Magnetic moments of Gd5Ge2Sb2 (Cmce)

The starting structure is that of Er5Si2Sb2 (Cmce), with Er replaced by Gd, and Si replaced by Ge.

VASP relaxed the atoms and the lattice in PBE+U, with PBE PAW potentials (Ge_d, Sb, Gd), a 520 eV cutoff, Gaussian smearing of 0.1 eV, U = 6 eV on Gd f and 4×4×3 k-points along the computed cell's own vectors. The spins are collinear and spin–orbit coupling is left out, so no moment has an orbital part. An atom's moment is the part within a sphere round it, so the atoms' moments needn't add up to the cell's. In a test, a search of spin orders like the one below ended with antiparallel spins for three in four known antiferromagnets, and with parallel ones for seven in eight ferromagnets.

Computing times, on virtual CPUs of a shared server
Method | k-points | Work | Runs | Total CPU time
PBE+U (VASP) | 4×4×3 | 1 cell of 18 atoms, relaxed | 12 | 74 h
A total includes any relaxation, mostly from another method's geometry, and further runs for band edges, spin states, other properties or references, whose cells and meshes can differ.

The PBE+U formation energy is against the pure elements, each relaxed by the same method, and has no fitted corrections. In a test on known compounds, such values lay typically 0.05 eV per atom from measured enthalpies, and over 0.18 in one case of ten. It doesn't show whether the crystal is stable against other compounds.

The crystal is orthorhombic (Cmce). Its 18-atom cell in extended XYZ format, in Å:
18
Lattice="7.7119 -3.9891 0 7.7119 3.9891 0 0 0 7.9734" pbc="T T T"
Ge 7.712 -0.974 7.005
Ge 7.712 0.974 0.968
Ge 7.712 -3.015 3.018
Ge 7.712 3.015 4.955
Sb 3.171 0 0
Sb 12.253 0 0
Sb 4.541 0 3.987
Sb 10.883 0 3.987
Gd 9.734 -2.635 5.341
Gd 5.69 2.635 2.632
Gd 5.69 -1.354 1.354
Gd 5.69 1.354 6.619
Gd 9.734 1.354 6.619
Gd 9.734 -1.354 1.354
Gd 9.734 2.635 2.632
Gd 5.69 -2.635 5.341
Gd 0 0 0
Gd 7.712 0 3.987

Spin moments in μB, in the same order of atoms:
PBE+U: −0.06 −0.06 −0.06 −0.06 −0.08 −0.08 −0.08 −0.08 7.04 7.04 7.04 7.04 7.04 7.04 7.04 7.04 7.16 7.16

Net spin moment of the 18-atom cell: PBE+U gives 75.78 μB
Formation energy: PBE+U gives −0.955 eV/atom
Volume: PBE+U gives 27.25 Å³ per atom

In PBE+U the state given has parallel spins, and no gap or one of under 0.1 eV. Its spins started with sizes of 7 μB on Gd. The crystal was first relaxed from a start with parallel spins, and two other patterns of signs were then tried at that geometry. The first state is the one given. The nearest other had antiparallel spins that don't cancel, with a net moment of 60.91 μB for this cell, and lay 14 meV per atom of Gd above it. An order that wasn't tried may lie lower. The relaxation kept the symmetry of the atoms and their starting spins. Any distortions of under 0.02 Å were then averaged out.